Relaxed structures from a DFT study of interstitial Cu in BP (F-43m)

They can include metastable forms, forms that only their symmetry keeps from distorting, and reference structures, such as a clean host or a free molecule. Many lattices were held, and may come from another functional.

A supercell with the defect (32 B, 1 Cu and 32 P atoms, charge +1), relaxed in r2SCAN:
65
Lattice="0 9.0641 0 -9.0641 0 0 0 0 9.0641" pbc="T T T"
B -6.746 2.318 0.049
B -2.284 2.282 0.013
B -0.013 4.553 0.013
B -6.782 6.78 0.013
B -0.049 9.015 0.049
B -4.511 9.051 0.013
P -3.4 1.132 1.146
P -1.137 3.401 1.137
P -7.932 5.664 1.146
P -3.4 5.664 1.136
P -5.663 7.927 1.137
P -7.932 1.132 1.221
P -5.643 3.421 1.158
P -1.158 7.906 1.158
B -2.271 0.001 2.27
B -4.525 2.268 2.27
B -0.013 2.282 2.284
B -6.796 4.539 2.27
B -2.266 4.535 2.266
B -4.529 6.798 2.266
B 0.001 6.794 2.27
B -6.782 9.051 2.284
P -5.655 1.132 3.4
P -1.146 1.132 3.4
P -7.932 3.409 3.4
P -3.4 3.399 3.4
P -5.665 5.664 3.4
P -1.136 5.664 3.4
P -7.932 7.919 3.4
P -3.4 7.929 3.4
B -4.525 0.001 4.525
B -6.782 2.282 4.511
B -2.271 2.268 4.525
B -4.529 4.535 4.529
B 0.001 4.539 4.525
B -6.796 6.794 4.525
B -2.266 6.798 4.529
B -0.013 9.051 4.511
P -7.932 1.132 5.579
P -1.158 3.421 5.643
P -5.643 7.907 5.643
P -3.4 1.132 5.655
P -5.663 3.401 5.663
P -7.932 5.664 5.655
P -3.4 5.664 5.665
P -1.137 7.927 5.663
B -0.049 2.318 6.746
B -6.746 9.015 6.746
B -4.511 2.282 6.782
B -2.271 4.539 6.796
B -6.782 4.553 6.782
B -4.525 6.794 6.796
B -0.013 6.78 6.782
B -2.284 9.051 6.782
Cu -7.931 1.133 7.931
P -5.579 1.132 7.932
P -1.221 1.132 7.932
P -3.4 3.409 7.932
P -7.932 3.485 7.932
P -5.655 5.664 7.932
P -1.146 5.664 7.932
P -7.932 7.843 7.932
P -3.4 7.919 7.932
B -4.525 4.539 9.063
B -2.271 6.794 9.063

A supercell with the defect (108 B, 1 Cu and 108 P atoms, charge +1), relaxed in r2SCAN:
217
Lattice="0 13.5962 0 -13.5962 0 0 0 0 13.5962" pbc="T T T"
B -4.536 -0.001 0.001
B -6.794 2.267 0.001
B -2.292 2.282 0.016
B -9.054 4.542 -0.001
B -4.537 4.538 0.001
B -0.016 4.558 0.016
B -11.329 6.802 0.001
B -6.795 6.801 0
B -2.272 6.803 0.002
B -9.058 9.059 0.001
B -4.535 9.061 0
B -0.001 9.061 0.001
B -11.314 11.305 0.016
B -6.793 11.325 0.002
B -2.277 11.32 0
B -9.039 13.58 0.016
B -11.277 2.319 0.05
B -0.054 13.543 0.054
P -7.92 1.134 1.142
P -3.411 1.132 1.143
P -5.665 3.401 1.136
P -1.138 3.404 1.138
P -12.463 5.676 1.142
P -7.925 5.671 1.136
P -3.402 5.667 1.135
P -10.195 7.931 1.136
P -5.665 7.931 1.135
P -1.136 7.931 1.136
P -12.465 10.185 1.143
P -7.929 10.194 1.135
P -3.406 10.19 1.136
P -10.193 12.458 1.138
P -5.665 12.461 1.136
P -12.464 1.132 1.225
P -10.17 3.426 1.16
P -1.162 12.434 1.162
B -2.277 0 2.277
B -9.054 2.266 2.276
B -4.537 2.268 2.272
B -0.016 2.282 2.291
B -11.33 4.542 2.276
B -6.796 4.534 2.268
B -2.27 4.536 2.27
B -9.062 6.8 2.268
B -4.533 6.799 2.267
B -0.002 6.803 2.272
B -11.328 9.059 2.272
B -6.797 9.063 2.267
B -2.268 9.063 2.268
B -9.06 11.327 2.27
B -4.534 11.328 2.268
B 0 11.32 2.277
B -11.314 13.58 2.292
B -6.793 13.595 2.272
P -10.188 1.134 3.411
P -5.665 1.133 3.404
P -1.143 1.132 3.411
P -12.463 3.408 3.411
P -7.925 3.402 3.405
P -3.402 3.4 3.402
P -10.195 5.671 3.405
P -5.665 5.666 3.401
P -1.135 5.667 3.402
P -12.464 7.931 3.404
P -7.93 7.931 3.401
P -3.401 7.93 3.401
P -10.196 10.194 3.402
P -5.666 10.195 3.401
P -1.136 10.19 3.406
P -12.465 12.453 3.411
P -7.929 12.462 3.402
P -3.406 12.46 3.406
B -4.535 0 4.535
B -0.001 -0.001 4.535
B -11.329 2.267 4.535
B -6.795 2.267 4.534
B -2.272 2.268 4.537
B -9.062 4.534 4.533
B -4.533 4.534 4.533
B -0.002 4.538 4.537
B -11.329 6.801 4.534
B -6.797 6.799 4.532
B -2.268 6.799 4.533
B -9.062 9.063 4.533
B -4.532 9.064 4.532
B 0 9.061 4.535
B -11.328 11.324 4.537
B -6.797 11.329 4.533
B -2.268 11.328 4.534
B -9.058 13.595 4.537
P -12.463 1.133 5.665
P -7.926 1.133 5.665
P -3.404 1.133 5.665
P -10.195 3.401 5.665
P -5.665 3.4 5.665
P -1.136 3.401 5.665
P -12.463 5.67 5.665
P -7.93 5.666 5.666
P -3.401 5.666 5.665
P -10.196 7.931 5.665
P -5.665 7.931 5.665
P -1.135 7.931 5.665
P -12.464 10.192 5.665
P -7.93 10.196 5.665
P -3.401 10.195 5.666
P -10.195 12.461 5.665
P -5.665 12.461 5.665
P -1.136 12.461 5.665
B -11.329 -0.001 6.794
B -6.795 0 6.795
B -9.058 2.268 6.792
B -4.534 2.267 6.795
B -0.001 2.267 6.794
B -11.328 4.538 6.792
B -6.797 4.534 6.797
B -2.268 4.534 6.796
B -9.062 6.8 6.797
B -4.532 6.799 6.797
B 0 6.801 6.795
B -11.329 9.062 6.795
B -6.797 9.064 6.797
B -2.268 9.063 6.797
B -9.062 11.329 6.796
B -4.533 11.329 6.797
B -0.002 11.325 6.793
B -2.272 13.595 6.793
P -10.188 1.132 7.919
P -5.665 1.133 7.926
P -1.142 1.134 7.92
P -12.464 3.409 7.919
P -7.928 3.4 7.928
P -3.405 3.402 7.925
P -10.196 5.668 7.928
P -5.666 5.666 7.93
P -1.136 5.671 7.925
P -12.463 7.931 7.926
P -7.93 7.931 7.93
P -3.401 7.931 7.93
P -10.195 10.191 7.925
P -5.665 10.196 7.93
P -1.135 10.194 7.929
P -12.463 12.454 7.92
P -7.925 12.46 7.925
P -3.402 12.462 7.929
B -11.313 2.284 9.038
B -0.016 13.58 9.039
B -9.054 0.001 9.054
B -6.793 2.268 9.058
B -2.276 2.266 9.054
B -9.06 4.537 9.059
B -4.533 4.534 9.062
B 0 4.543 9.054
B -11.328 6.804 9.058
B -6.797 6.8 9.062
B -2.268 6.8 9.062
B -9.062 9.063 9.062
B -4.533 9.064 9.062
B -0.002 9.059 9.058
B -11.33 11.32 9.054
B -6.796 11.329 9.062
B -2.27 11.327 9.06
B -4.537 13.595 9.058
P -12.462 1.134 10.105
P -7.919 1.132 10.188
P -3.411 1.134 10.188
P -10.192 3.405 10.192
P -5.665 3.401 10.195
P -1.16 3.426 10.17
P -12.464 5.677 10.188
P -7.928 5.668 10.196
P -3.405 5.671 10.195
P -10.195 7.931 10.195
P -5.665 7.931 10.196
P -1.136 7.931 10.195
P -12.463 10.185 10.188
P -7.925 10.191 10.195
P -3.402 10.194 10.196
P -10.17 12.436 10.17
P -5.665 12.461 10.195
P -1.138 12.458 10.193
B -6.794 -0.001 11.329
B -9.038 2.283 11.313
B -4.535 2.267 11.329
B -0.05 2.319 11.277
B -6.793 4.538 11.328
B -2.276 4.542 11.33
B -11.313 4.559 11.313
B -9.058 6.804 11.328
B -4.534 6.801 11.329
B -0.001 6.802 11.329
B -11.329 9.061 11.329
B -6.795 9.062 11.329
B -2.272 9.059 11.328
B -9.054 11.32 11.33
B -4.537 11.325 11.328
B -0.016 11.305 11.314
B -11.277 13.546 11.277
B -2.292 13.58 11.314
Cu -12.466 1.131 12.465
P -10.106 1.134 12.462
P -5.665 1.133 12.463
P -1.225 1.132 12.464
P -7.919 3.409 12.464
P -3.411 3.408 12.463
P -12.462 3.491 12.462
P -10.188 5.677 12.464
P -5.665 5.67 12.463
P -1.142 5.676 12.462
P -12.463 7.931 12.463
P -7.926 7.931 12.463
P -3.404 7.931 12.463
P -10.188 10.185 12.462
P -5.665 10.192 12.463
P -1.143 10.185 12.465
P -12.464 12.371 12.464
P -7.92 12.454 12.462
P -3.411 12.453 12.464

A supercell with the defect (32 B, 1 Cu and 32 P atoms, charge +1), relaxed in HSE06 with r2SCAN's correction to the forces for the k-mesh:
65
Lattice="0 9.0329 0 -9.0329 0 0 0 0 9.0329" pbc="T T T"
B -6.721 2.312 0.05
B -2.277 2.275 0.013
B -0.014 4.539 0.013
B -6.758 6.756 0.013
B -4.494 9.02 0.013
B -0.051 8.982 0.051
P -3.389 1.128 1.142
P -1.133 3.389 1.133
P -7.905 5.645 1.142
P -3.389 5.644 1.132
P -5.644 7.9 1.133
P -7.905 1.128 1.22
P -5.622 3.411 1.156
P -1.156 7.877 1.155
B -2.263 0.001 2.263
B -4.509 2.26 2.263
B -0.014 2.275 2.277
B -6.773 4.524 2.263
B -2.258 4.519 2.258
B -4.514 6.775 2.258
B 0.001 6.77 2.263
B -6.758 9.02 2.277
P -5.635 1.128 3.389
P -1.142 1.128 3.388
P -7.905 3.398 3.389
P -3.389 3.387 3.389
P -5.646 5.644 3.389
P -1.132 5.644 3.389
P -7.905 7.891 3.388
P -3.389 7.901 3.389
B -4.509 0.001 4.509
B -6.758 2.275 4.494
B -2.263 2.26 4.509
B -4.514 4.519 4.513
B 0.001 4.524 4.509
B -6.773 6.77 4.509
B -2.258 6.775 4.513
B -0.014 9.02 4.494
P -7.905 1.128 5.557
P -3.389 1.128 5.635
P -5.644 3.389 5.644
P -1.156 3.411 5.622
P -7.905 5.644 5.635
P -3.389 5.644 5.645
P -5.622 7.877 5.622
P -1.133 7.9 5.644
B -0.05 2.312 6.721
B -6.722 8.983 6.721
B -4.494 2.275 6.758
B -6.758 4.539 6.758
B -2.263 4.524 6.773
B -4.509 6.77 6.773
B -0.014 6.756 6.758
B -2.277 9.02 6.758
Cu -7.904 1.129 7.904
P -5.558 1.128 7.905
P -1.22 1.128 7.905
P -3.389 3.398 7.905
P -7.905 3.476 7.905
P -5.635 5.644 7.905
P -1.142 5.645 7.905
P -7.905 7.813 7.905
P -3.389 7.891 7.905
B -4.509 4.524 9.032
B -2.263 6.77 9.032

A supercell with the defect (32 B, 1 Cu and 32 P atoms, charge +1), relaxed in PBEsol with r2SCAN's correction to the forces for the k-mesh:
65
Lattice="0 9.0421 0 -9.0421 0 0 0 0 9.0421" pbc="T T T"
B -6.729 2.313 0.049
B -2.279 2.277 0.014
B -0.014 4.542 0.014
B -6.765 6.763 0.014
B -2.265 6.777 -0.001
B -4.5 9.028 0.014
B -0.05 8.992 0.05
P -3.392 1.129 1.143
P -1.135 3.393 1.135
P -7.913 5.65 1.143
P -3.392 5.65 1.133
P -5.65 7.907 1.135
P -7.913 1.129 1.22
P -5.628 3.415 1.156
P -1.157 7.885 1.157
B -2.265 0.001 2.265
B -4.514 2.263 2.265
B -0.014 2.277 2.279
B -6.78 4.529 2.265
B -2.261 4.524 2.261
B -4.518 6.782 2.261
B 0.001 6.777 2.265
B -6.765 9.028 2.279
P -5.641 1.129 3.392
P -1.143 1.129 3.392
P -7.913 3.401 3.392
P -3.392 3.391 3.392
P -5.651 5.65 3.392
P -1.133 5.65 3.392
P -7.913 7.899 3.392
P -3.392 7.909 3.392
B -4.514 0.001 4.514
B -6.765 2.277 4.499
B -2.265 2.263 4.513
B -4.518 4.524 4.518
B 0.001 4.529 4.514
B -6.78 6.777 4.513
B -2.261 6.782 4.518
B -0.014 9.028 4.5
P -7.913 1.129 5.564
P -3.392 1.129 5.641
P -5.649 3.393 5.649
P -1.156 3.415 5.628
P -7.913 5.65 5.641
P -5.628 7.886 5.628
P -1.135 7.907 5.649
P -3.392 5.65 5.651
B -0.049 2.313 6.729
B -6.729 8.993 6.729
B -4.5 2.277 6.765
B -6.765 4.543 6.765
B -2.265 4.529 6.779
B -4.514 6.777 6.779
B -0.014 6.763 6.765
B -2.279 9.028 6.765
Cu -7.912 1.13 7.912
P -5.564 1.129 7.913
P -1.22 1.129 7.913
P -3.392 3.401 7.913
P -7.913 3.478 7.913
P -5.641 5.65 7.913
P -1.143 5.65 7.913
P -7.914 7.822 7.913
P -3.392 7.899 7.913
B -4.514 4.529 9.041
